Relaxed structures: Ag

Films of Ag with (10-10) faces were cut to different thicknesses. Each has the bulk's composition, and bare surfaces. The in-plane lattice was held at the bulk's, and all atoms relaxed.

The (10-10) surface of Ag (P63/mmc), 4.9 Å film, relaxed in PBEsol (VASP):
4
Lattice="2.8649 0 0 0 4.6951 0 0 0 16.29" pbc="T T F"
Ag 1.432 3.521 6.607
Ag 0 1.174 7.225
Ag 0 3.521 9.065
Ag 1.432 1.174 9.683

The (10-10) surface of Ag (P63/mmc), 12.3 Å film, relaxed in PBEsol (VASP):
10
Lattice="2.8649 0 0 0 4.6951 0 0 0 23.6924" pbc="T T F"
Ag 1.432 3.521 6.568
Ag 0 1.174 7.268
Ag 0 3.521 8.967
Ag 1.432 1.174 9.792
Ag 1.432 3.521 11.421
Ag 0 1.174 12.271
Ag 0 3.521 13.9
Ag 1.432 1.174 14.725
Ag 1.432 3.521 16.424
Ag 0 1.174 17.124
